Relaxed structures: Ga2AlNP2

In Ga2AlNP2, one Ga atom in 12 (site 1 of 4) was replaced by Zn or In. All runs used one cell of 36 atoms, in which the atoms and the lattice relaxed.

Ga2AlNP2 (Cm), relaxed in r2SCAN:
{"group": "Cm", "cell": {"a": 12.316, "b": 3.625, "c": 10.237, "beta": 115.3}, "sites": [["Al", "2a", 0.0729, 0.5, 0.8911], ["Al", "2a", 0.2209, 0, 0.1352], ["Ga", "2a", 0.0911, 0, 0.483], ["Ga", "2a", 0.2727, 0.5, 0.8622], ["Ga", "2a", 0.4131, 0.5, 0.5171], ["Ga", "2a", 0.4209, 0, 0.1146], ["N", "2a", 0.0579, 0, 0.9772], ["N", "2a", 0.4467, 0.5, 0.0202], ["P", "2a", 0.0901, 0.5, 0.3426], ["P", "2a", 0.2443, 0.5, 0.291], ["P", "2a", 0.2574, 0, 0.7084], ["P", "2a", 0.4119, 0, 0.6574]]}

Ga2AlNP2 (Cm), relaxed in r2SCAN+SOC:
{"group": "Cm", "cell": {"a": 12.314, "b": 3.625, "c": 10.241, "beta": 115.33}, "sites": [["Al", "2a", 0.073, 0.5, 0.8915], ["Al", "2a", 0.2209, 0, 0.1354], ["Ga", "2a", 0.0912, 0, 0.4828], ["Ga", "2a", 0.2725, 0.5, 0.862], ["Ga", "2a", 0.4133, 0.5, 0.5172], ["Ga", "2a", 0.4208, 0, 0.1143], ["N", "2a", 0.0578, 0, 0.9774], ["N", "2a", 0.4465, 0.5, 0.0201], ["P", "2a", 0.09, 0.5, 0.3424], ["P", "2a", 0.2444, 0.5, 0.2912], ["P", "2a", 0.2575, 0, 0.7083], ["P", "2a", 0.4122, 0, 0.6576]]}

Ga2AlNP2 (Cm), relaxed in PBE0+SOC:
{"group": "Cm", "cell": {"a": 12.325, "b": 3.622, "c": 10.238, "beta": 115.28}, "sites": [["Al", "2a", 0.0727, 0.5, 0.8917], ["Al", "2a", 0.2203, 0, 0.1339], ["Ga", "2a", 0.0914, 0, 0.4829], ["Ga", "2a", 0.2738, 0.5, 0.8634], ["Ga", "2a", 0.4126, 0.5, 0.5169], ["Ga", "2a", 0.4216, 0, 0.1141], ["N", "2a", 0.0559, 0, 0.978], ["N", "2a", 0.448, 0.5, 0.0199], ["P", "2a", 0.0905, 0.5, 0.342], ["P", "2a", 0.2437, 0.5, 0.2902], ["P", "2a", 0.2577, 0, 0.7087], ["P", "2a", 0.4117, 0, 0.6582]]}

Zn substituting for Ga (site 1 of 4) in Ga2AlNP2 (Cm), 1 in 12, relaxed in r2SCAN:
36
Lattice="6.1598 -5.3792 0.0294 6.1598 5.3792 0.0294 -4.4782 0 9.3007" pbc="T T T"
N 5.326 -1.819 0.235
N 5.326 1.819 0.235
N 11.521 0 0.257
Al 4.772 -3.589 1.03
Al 4.783 0 1.014
Al 4.772 3.589 1.03
Ga 8.339 -1.786 1.269
Ga 2.2 0 1.292
Ga 8.339 1.786 1.269
P 1.686 -1.799 2.756
P 7.836 0 2.759
P 1.686 1.799 2.756
P 5.722 -3.59 3.203
P 5.715 0 3.194
P 5.722 3.59 3.203
Ga 5.065 -1.795 4.53
Ga -1.084 0 4.518
Ga 5.065 1.795 4.53
Ga 2.723 -1.776 4.839
Ga 8.886 0 4.847
Ga 2.723 1.776 4.839
P 2.112 -3.588 6.146
P 2.112 3.588 6.146
P 2.154 0 6.19
P 6.148 -1.782 6.614
P 0.02 0 6.589
P 6.148 1.782 6.614
Al -0.451 -1.797 8.053
Al 5.693 0 8.113
Al -0.451 1.797 8.053
Ga 3.144 -3.592 8.291
Zn 3.169 0 8.308
Ga 3.144 3.592 8.291
N -3.723 0 9.131
N 2.401 -1.883 9.163
N 2.401 1.883 9.163

Zn substituting for Ga (site 1 of 4) in Ga2AlNP2 (Cm), 1 in 12, relaxed in PBEsol:
36
Lattice="6.1466 -5.3615 0.0507 6.1466 5.3615 0.0507 -4.4361 0 9.243" pbc="T T T"
N 5.345 -1.81 0.268
N 11.521 0 0.313
N 5.345 1.81 0.268
Al 4.79 0 1.038
Al 4.777 -3.577 1.059
Al 4.777 3.577 1.059
Ga 8.332 -1.774 1.241
Ga 2.204 0 1.25
Ga 8.332 1.774 1.241
P 1.709 -1.798 2.714
P 7.847 0 2.743
P 1.709 1.798 2.714
P 5.734 -3.578 3.227
P 5.727 0 3.217
P 5.734 3.578 3.227
Ga -1.056 0 4.52
Ga 5.078 -1.788 4.554
Ga 5.078 1.788 4.554
Ga 2.729 -1.769 4.8
Ga 8.882 0 4.832
Ga 2.729 1.769 4.8
P 2.12 -3.576 6.11
P 2.12 3.576 6.11
P 2.169 0 6.16
P 6.146 -1.774 6.638
P 0.036 0 6.589
P 6.146 1.774 6.638
Al -0.441 -1.791 8.061
Al 5.681 0 8.148
Al -0.441 1.791 8.061
Ga 3.147 -3.582 8.248
Ga 3.147 3.582 8.248
Zn 3.161 0 8.273
N 2.409 -1.868 9.109
N -3.706 0 9.061
N 2.409 1.868 9.109

Zn substituting for Ga (site 1 of 4) in Ga2AlNP2 (Cm), 1 in 12, relaxed in r2SCAN+SOC:
36
Lattice="6.1589 -5.3782 0.029 6.1589 5.3782 0.029 -4.4782 0 9.3022" pbc="T T T"
N 5.325 -1.819 0.234
N 5.325 1.819 0.234
N 11.52 0 0.256
Al 4.771 -3.589 1.029
Al 4.782 0 1.012
Al 4.771 3.589 1.029
Ga 8.336 -1.786 1.269
Ga 2.199 0 1.293
Ga 8.336 1.786 1.269
P 1.685 -1.798 2.757
P 7.835 0 2.759
P 1.685 1.798 2.757
P 5.721 -3.59 3.203
P 5.714 0 3.193
P 5.721 3.59 3.203
Ga 5.065 -1.794 4.529
Ga -1.084 0 4.518
Ga 5.065 1.794 4.529
Ga 2.723 -1.775 4.84
Ga 8.885 0 4.847
Ga 2.723 1.775 4.84
P 2.113 -3.588 6.148
P 2.113 3.588 6.148
P 2.154 0 6.192
P 6.148 -1.782 6.614
P 0.02 0 6.59
P 6.148 1.782 6.614
Al -0.452 -1.797 8.053
Al 5.692 0 8.113
Al -0.452 1.797 8.053
Ga 3.143 -3.592 8.293
Zn 3.168 0 8.31
Ga 3.143 3.592 8.293
N -3.723 0 9.133
N 2.4 -1.884 9.165
N 2.4 1.884 9.165

In substituting for Ga (site 1 of 4) in Ga2AlNP2 (Cm), 1 in 12, relaxed in r2SCAN:
36
Lattice="6.1818 -5.4644 0.0332 6.1818 5.4644 0.0332 -4.4882 0 9.2878" pbc="T T T"
N 5.336 -1.85 0.251
N 11.578 0 0.273
N 5.336 1.85 0.251
Al 4.77 0 1.038
Al 4.769 -3.64 1.051
Al 4.769 3.64 1.051
Ga 2.189 0 1.329
Ga 8.354 -1.854 1.362
Ga 8.354 1.854 1.362
P 1.68 -1.817 2.747
P 7.841 0 2.734
P 1.68 1.817 2.747
P 5.727 -3.644 3.225
P 5.716 0 3.211
P 5.727 3.644 3.225
Ga 5.092 -1.815 4.517
Ga -1.119 0 4.475
Ga 5.092 1.815 4.517
Ga 2.742 -1.824 4.823
Ga 8.899 0 4.833
Ga 2.742 1.824 4.823
P 2.04 0 6.043
P 2.159 -3.644 6.125
P 2.159 3.644 6.125
P 6.209 -1.84 6.608
P -0.066 0 6.599
P 6.209 1.84 6.608
Al -0.439 -1.833 8.045
Al 5.924 0 8.017
Al -0.439 1.833 8.045
In 3.276 0 8.23
Ga 3.173 -3.669 8.295
Ga 3.173 3.669 8.295
N -3.716 0 9.125
N 2.41 -1.951 9.184
N 2.41 1.951 9.184

In substituting for Ga (site 1 of 4) in Ga2AlNP2 (Cm), 1 in 12, relaxed in PBEsol:
36
Lattice="6.1644 -5.4567 0.0557 6.1644 5.4567 0.0557 -4.4413 0 9.2215" pbc="T T T"
N 5.354 -1.846 0.289
N 11.575 0 0.336
N 5.354 1.846 0.289
Al 4.772 -3.637 1.076
Al 4.781 0 1.059
Al 4.772 3.637 1.076
Ga 8.338 -1.852 1.332
Ga 2.197 0 1.287
Ga 8.338 1.852 1.332
P 1.702 -1.816 2.706
P 7.842 0 2.709
P 1.702 1.816 2.706
P 5.722 0 3.236
P 5.734 -3.64 3.251
P 5.734 3.64 3.251
Ga 5.103 -1.812 4.54
Ga -1.093 0 4.475
Ga 5.103 1.812 4.54
Ga 2.747 -1.823 4.785
Ga 8.882 0 4.809
Ga 2.747 1.823 4.785
P 2.035 0 5.993
P 2.166 -3.642 6.082
P 2.166 3.642 6.082
P 6.203 -1.841 6.63
P -0.062 0 6.602
P 6.203 1.841 6.63
Al 5.922 0 8.042
Al -0.426 -1.831 8.054
Al -0.426 1.831 8.054
Ga 3.176 -3.667 8.246
In 3.279 0 8.164
Ga 3.176 3.667 8.246
N -3.687 0 9.049
N 2.421 -1.947 9.123
N 2.421 1.947 9.123

In substituting for Ga (site 1 of 4) in Ga2AlNP2 (Cm), 1 in 12, relaxed in r2SCAN+SOC:
36
Lattice="6.1818 -5.4636 0.0335 6.1818 5.4636 0.0335 -4.4877 0 9.2882" pbc="T T T"
N 5.336 -1.849 0.252
N 11.578 0 0.274
N 5.336 1.849 0.252
Al 4.77 0 1.039
Al 4.77 -3.639 1.051
Al 4.77 3.639 1.051
Ga 2.189 0 1.33
Ga 8.354 -1.853 1.362
Ga 8.354 1.853 1.362
P 1.68 -1.816 2.748
P 7.841 0 2.735
P 1.68 1.816 2.748
P 5.727 -3.644 3.226
P 5.716 0 3.212
P 5.727 3.644 3.226
Ga 5.092 -1.815 4.518
Ga -1.119 0 4.475
Ga 5.092 1.815 4.518
Ga 2.742 -1.823 4.824
Ga 8.899 0 4.834
Ga 2.742 1.823 4.824
P 2.041 0 6.043
P 2.158 -3.644 6.125
P 2.158 3.644 6.125
P 6.209 -1.84 6.609
P -0.065 0 6.599
P 6.209 1.84 6.609
Al -0.438 -1.832 8.046
Al 5.922 0 8.019
Al -0.438 1.832 8.046
In 3.276 0 8.23
Ga 3.174 -3.668 8.295
Ga 3.174 3.668 8.295
N -3.715 0 9.125
N 2.412 -1.95 9.185
N 2.412 1.95 9.185

In substituting for Ga (site 1 of 4) in Ga2AlNP2 (Cm), 1 in 12, relaxed in PBE0+SOC:
36
Lattice="6.1853 -5.4599 0.0364 6.1853 5.4599 0.0364 -4.486 0 9.2863" pbc="T T T"
N 5.369 -1.85 0.247
N 5.369 1.85 0.247
N 11.609 0 0.273
Al 4.778 -3.637 1.049
Al 4.78 0 1.036
Al 4.778 3.637 1.049
Ga 2.184 0 1.318
Ga 8.351 -1.852 1.355
Ga 8.351 1.852 1.355
P 1.679 -1.814 2.745
P 7.846 0 2.739
P 1.679 1.814 2.745
P 5.738 -3.642 3.223
P 5.729 0 3.207
P 5.738 3.642 3.223
Ga 5.103 -1.813 4.522
Ga -1.112 0 4.479
Ga 5.103 1.813 4.522
Ga 2.743 -1.823 4.825
Ga 8.904 0 4.841
Ga 2.743 1.823 4.825
P 2.038 0 6.05
P 2.153 -3.641 6.132
P 2.153 3.641 6.132
P 6.217 -1.838 6.62
P -0.058 0 6.609
P 6.217 1.838 6.62
Al 5.924 0 8.036
Al -0.433 -1.832 8.059
Al -0.433 1.832 8.059
In 3.271 0 8.227
Ga 3.17 -3.663 8.3
Ga 3.17 3.663 8.3
N -3.731 0 9.125
N 2.402 -1.942 9.186
N 2.402 1.942 9.186
